Relaxed structures: Co2Ga3

In Co2Ga3, every Ga atom was replaced by Al or Sn. Each began in the structure of Co2Ga3, and the atoms and the lattice relaxed within its symmetry.

Co2Ga3 (P-3m1), relaxed in LDA (VASP):
{"group": "P-3m1", "cell": {"a": 3.939, "c": 4.791}, "sites": [["Co", "2d", "1/3", "2/3", 0.1395], ["Ga", "1a", 0, 0, 0], ["Ga", "2d", "1/3", "2/3", 0.6388]]}

Co2Ga3 (P-3m1), relaxed in OFR2 (VASP):
{"group": "P-3m1", "cell": {"a": 3.968, "c": 4.822}, "sites": [["Co", "2d", "1/3", "2/3", 0.1389], ["Ga", "1a", 0, 0, 0], ["Ga", "2d", "1/3", "2/3", 0.6379]]}

Co2Al3 (P-3m1), relaxed in r2SCAN (VASP):
{"group": "P-3m1", "cell": {"a": 3.987, "c": 4.835}, "sites": [["Al", "1a", 0, 0, 0], ["Al", "2d", "1/3", "2/3", 0.6456], ["Co", "2d", "1/3", "2/3", 0.1423]]}

Co2Al3 (P-3m1), relaxed in LDA (VASP):
{"group": "P-3m1", "cell": {"a": 3.954, "c": 4.796}, "sites": [["Al", "1a", 0, 0, 0], ["Al", "2d", "1/3", "2/3", 0.6455], ["Co", "2d", "1/3", "2/3", 0.1421]]}

Co2Al3 (P-3m1), relaxed in OFR2 (VASP):
{"group": "P-3m1", "cell": {"a": 3.98, "c": 4.827}, "sites": [["Al", "1a", 0, 0, 0], ["Al", "2d", "1/3", "2/3", 0.6454], ["Co", "2d", "1/3", "2/3", 0.1424]]}

Co2Sn3 (P-3m1), relaxed in PBEsol (GPAW):
{"group": "P-3m1", "cell": {"a": 4.379, "c": 5.206}, "sites": [["Co", "2d", "1/3", "2/3", 0.1524], ["Sn", "1a", 0, 0, 0], ["Sn", "2d", "1/3", "2/3", 0.6528]]}

Co2Sn3 (P-3m1), relaxed in LDA (VASP):
{"group": "P-3m1", "cell": {"a": 4.348, "c": 5.172}, "sites": [["Co", "2d", "1/3", "2/3", 0.153], ["Sn", "1a", 0, 0, 0], ["Sn", "2d", "1/3", "2/3", 0.6535]]}

Co2Sn3 (P-3m1), relaxed in OFR2 (VASP):
{"group": "P-3m1", "cell": {"a": 4.377, "c": 5.211}, "sites": [["Co", "2d", "1/3", "2/3", 0.1541], ["Sn", "1a", 0, 0, 0], ["Sn", "2d", "1/3", "2/3", 0.6534]]}

Co2Al3 (P-3m1), held on the lattice of Co2Ga3, relaxed in r2SCAN (VASP):
{"group": "P-3m1", "cell": {"a": 3.988, "c": 4.843}, "sites": [["Al", "1a", 0, 0, 0], ["Al", "2d", "1/3", "2/3", 0.6456], ["Co", "2d", "1/3", "2/3", 0.1423]]}

Co2Al3 (P-3m1), held on the lattice of Co2Ga3, relaxed in PBEsol (GPAW):
{"group": "P-3m1", "cell": {"a": 4.001, "c": 4.854}, "sites": [["Al", "1a", 0, 0, 0], ["Al", "2d", "1/3", "2/3", 0.6445], ["Co", "2d", "1/3", "2/3", 0.141]]}

Co2Al3 (P-3m1), held on the lattice of Co2Ga3, relaxed in LDA (VASP):
{"group": "P-3m1", "cell": {"a": 3.94, "c": 4.791}, "sites": [["Al", "1a", 0, 0, 0], ["Al", "2d", "1/3", "2/3", 0.6454], ["Co", "2d", "1/3", "2/3", 0.1424]]}

Co2Al3 (P-3m1), held on the lattice of Co2Ga3, relaxed in OFR2 (VASP):
{"group": "P-3m1", "cell": {"a": 3.968, "c": 4.822}, "sites": [["Al", "1a", 0, 0, 0], ["Al", "2d", "1/3", "2/3", 0.6454], ["Co", "2d", "1/3", "2/3", 0.1426]]}
